Relaxed structures: Y4ScSe7

One point defect at a time was put into Y4ScSe7: Y vacancy (site 2 of 4); Sc-on-Y antisite (site 2 of 4); Sc-on-Y antisite (site 3 of 4). The perfect cell has 36 atoms. Its lattice was held, and the atoms relaxed.

A neutral Y vacancy (site 2 of 4) in Y4ScSe7 (Cm), 36-atom cell, relaxed in r2SCAN:
35
Lattice="-6.5912 -5.8956 0.0026 -6.5912 5.8956 0.0026 3.0385 0 -11.6569" pbc="T T T"
Y -3.513 -1.96 -11.643
Y -3.513 1.96 -11.643
Se -1.523 0 -11.064
Se -1.546 -3.91 -11.047
Se -1.546 3.91 -11.047
Y -6.711 0 -9.371
Y -0.079 -1.934 -9.229
Se 1.985 0 -9.168
Y -0.079 1.934 -9.229
Se -4.677 -1.934 -9.102
Se -4.677 1.934 -9.102
Se -8.197 -1.952 -7.527
Se -1.596 0 -7.52
Se -8.197 1.952 -7.527
Sc -3.323 -1.931 -6.716
Sc -10.081 0 -6.718
Sc -3.323 1.931 -6.716
Se -5.081 -3.899 -6.132
Se -5.081 3.899 -6.132
Se -5.073 0 -5.945
Y -6.833 -2.096 -4.986
Y -6.833 2.096 -4.986
Se -8.715 0 -4.263
Se -2.237 -2.023 -4.204
Se -2.237 2.023 -4.204
Se -11.988 0 -2.652
Se -5.438 -1.933 -2.546
Se -5.438 1.933 -2.546
Y -10.029 -1.946 -2.301
Y -3.322 0 -2.35
Y -10.029 1.946 -2.301
Se -8.494 -3.931 -0.611
Se -8.506 0 -0.614
Se -8.494 3.931 -0.611
Y -13.084 0 -0.135

A neutral Y vacancy (site 2 of 4) in Y4ScSe7 (Cm), 36-atom cell, relaxed in PBEsol:
35
Lattice="-6.499 -5.8262 0.0072 -6.499 5.8262 0.0072 3.0043 0 -11.5122" pbc="T T T"
Y -3.448 -1.937 -11.49
Y -3.448 1.937 -11.49
Se -1.491 -3.864 -10.906
Se -1.47 0 -10.909
Se -1.491 3.864 -10.906
Y -6.607 0 -9.215
Y -0.053 -1.913 -9.093
Se 2 0 -9.068
Y -0.053 1.913 -9.093
Se -4.578 -1.905 -8.975
Se -4.578 1.905 -8.975
Se -8.093 -1.928 -7.45
Se -8.093 1.928 -7.45
Se -1.558 0 -7.414
Sc -3.267 -1.909 -6.626
Sc -9.926 0 -6.636
Sc -3.267 1.909 -6.626
Se -5.047 -3.866 -6.093
Se -5.047 3.866 -6.093
Se -5.021 0 -5.901
Y -6.748 -2.062 -4.928
Y -6.748 2.062 -4.928
Se -8.602 0 -4.183
Se -2.201 -1.986 -4.131
Se -2.201 1.986 -4.131
Se -11.838 0 -2.656
Se -5.371 -1.907 -2.518
Se -5.371 1.907 -2.518
Y -9.881 -1.923 -2.261
Y -3.277 0 -2.292
Y -9.881 1.923 -2.261
Se -8.395 -3.884 -0.568
Se -8.405 0 -0.583
Se -8.395 3.884 -0.568
Y -12.881 0 -0.144

A neutral Sc-on-Y antisite (site 2 of 4) in Y4ScSe7 (Cm), 36-atom cell, relaxed in r2SCAN:
36
Lattice="-6.5912 -5.8956 0.0026 -6.5912 5.8956 0.0026 3.0385 0 -11.6569" pbc="T T T"
Se -1.578 -3.934 -11.092
Se -1.584 0 -11.053
Se -1.578 3.934 -11.092
Y -0.164 -1.963 -9.398
Y -6.76 0 -9.398
Y -0.164 1.963 -9.398
Se -4.69 -1.966 -9.09
Se 1.904 0 -9.122
Se -4.69 1.966 -9.09
Se -8.165 -1.968 -7.558
Se -8.165 1.968 -7.558
Se -1.51 0 -7.468
Sc -3.372 -1.987 -6.73
Sc -9.992 0 -6.747
Sc -3.372 1.987 -6.73
Se -5.031 -3.97 -5.901
Se -5.021 0 -5.947
Se -5.031 3.97 -5.901
Sc -0.139 0 -5.054
Y -6.776 -1.996 -5.023
Y -6.776 1.996 -5.023
Se -2.09 -1.908 -4.245
Se -8.721 0 -4.23
Se -2.09 1.908 -4.245
Se -5.425 -1.953 -2.554
Se -12.067 0 -2.63
Se -5.425 1.953 -2.554
Y -9.99 -1.964 -2.285
Y -3.357 0 -2.279
Y -9.99 1.964 -2.285
Se -8.538 -3.925 -0.632
Se -8.542 0 -0.634
Se -8.538 3.925 -0.632
Y -6.589 -1.963 0.001
Y -13.169 0 -0.038
Y -6.589 1.963 0.001

A neutral Sc-on-Y antisite (site 2 of 4) in Y4ScSe7 (Cm), 36-atom cell, relaxed in PBEsol:
36
Lattice="-6.499 -5.8262 0.0072 -6.499 5.8262 0.0072 3.0043 0 -11.5122" pbc="T T T"
Se -1.53 -3.886 -10.959
Se -1.53 3.886 -10.959
Se -1.537 0 -10.921
Y -0.153 -1.941 -9.271
Y -6.659 0 -9.268
Y -0.153 1.941 -9.271
Se -4.601 -1.941 -8.96
Se 1.903 0 -9
Se -4.601 1.941 -8.96
Se -8.051 -1.945 -7.484
Se -8.051 1.945 -7.484
Se -1.482 0 -7.39
Sc -9.824 0 -6.655
Sc -3.305 -1.96 -6.637
Sc -3.305 1.96 -6.637
Se -4.943 0 -5.876
Se -4.95 -3.928 -5.818
Se -4.95 3.928 -5.818
Y -6.686 -1.968 -4.965
Sc -0.149 0 -4.986
Y -6.686 1.968 -4.965
Se -2.059 -1.88 -4.17
Se -8.601 0 -4.154
Se -2.059 1.88 -4.17
Se -11.913 0 -2.598
Se -5.367 -1.93 -2.523
Se -5.367 1.93 -2.523
Y -9.847 -1.944 -2.266
Y -9.847 1.944 -2.266
Y -3.316 0 -2.247
Se -8.439 -3.878 -0.604
Se -8.444 0 -0.612
Se -8.439 3.878 -0.604
Y -6.5 -1.94 0.008
Y -12.983 0 -0.028
Y -6.5 1.94 0.008

A neutral Sc-on-Y antisite (site 3 of 4) in Y4ScSe7 (Cm), 36-atom cell, relaxed in r2SCAN:
36
Lattice="-6.5912 -5.8956 0.0026 -6.5912 5.8956 0.0026 3.0385 0 -11.6569" pbc="T T T"
Se -1.57 -3.928 -11.083
Se -1.578 0 -11.076
Se -1.57 3.928 -11.083
Y -0.159 -1.976 -9.39
Y -6.734 0 -9.388
Y -0.159 1.976 -9.39
Se -4.672 -1.976 -9.125
Se 1.897 0 -9.113
Se -4.672 1.976 -9.125
Se -8.157 -1.966 -7.558
Se -1.568 0 -7.566
Se -8.157 1.966 -7.558
Sc -3.37 -1.962 -6.752
Sc -9.959 0 -6.763
Sc -3.37 1.962 -6.752
Se -5.066 0 -6.046
Se -5.019 -3.933 -5.947
Se -5.019 3.933 -5.947
Y -6.773 -1.966 -5.014
Y -0.208 0 -5.013
Y -6.773 1.966 -5.014
Se -2.143 -1.96 -4.231
Se -8.737 0 -4.234
Se -2.143 1.96 -4.231
Se -5.36 -1.86 -2.558
Se -12.009 0 -2.56
Se -5.36 1.86 -2.558
Y -9.977 -1.998 -2.271
Y -9.977 1.998 -2.271
Sc -3.43 0 -1.968
Se -8.54 -3.951 -0.648
Se -8.535 0 -0.638
Se -8.54 3.951 -0.648
Y -6.593 -1.985 -0.038
Y 0.007 0 -0.021
Y -6.593 1.985 -0.038

A neutral Sc-on-Y antisite (site 3 of 4) in Y4ScSe7 (Cm), 36-atom cell, relaxed in PBEsol:
36
Lattice="-6.499 -5.8262 0.0072 -6.499 5.8262 0.0072 3.0043 0 -11.5122" pbc="T T T"
Se -1.511 0 -10.967
Se -1.519 -3.886 -10.939
Se -1.519 3.886 -10.939
Y -0.153 -1.946 -9.272
Y -0.153 1.946 -9.272
Y -6.613 0 -9.223
Se -4.576 -1.966 -9.004
Se 1.891 0 -8.977
Se -4.576 1.966 -9.004
Se -8.048 -1.954 -7.47
Se -1.552 0 -7.495
Se -8.048 1.954 -7.47
Sc -3.317 -1.934 -6.662
Sc -9.799 0 -6.656
Sc -3.317 1.934 -6.662
Se -5.04 0 -6.024
Se -4.935 -3.884 -5.855
Se -4.935 3.884 -5.855
Y -0.204 0 -4.967
Y -6.699 -1.955 -4.939
Y -6.699 1.955 -4.939
Se -2.138 -1.906 -4.137
Se -8.624 0 -4.142
Se -2.138 1.906 -4.137
Se -5.282 -1.816 -2.537
Se -11.869 0 -2.517
Se -5.282 1.816 -2.537
Y -9.845 -1.966 -2.234
Y -9.845 1.966 -2.234
Sc -3.313 0 -2.052
Se -8.433 -3.905 -0.623
Se -8.436 0 -0.601
Se -8.433 3.905 -0.623
Y -6.488 -1.955 -0.04
Y -12.988 0 0.011
Y -6.488 1.955 -0.04
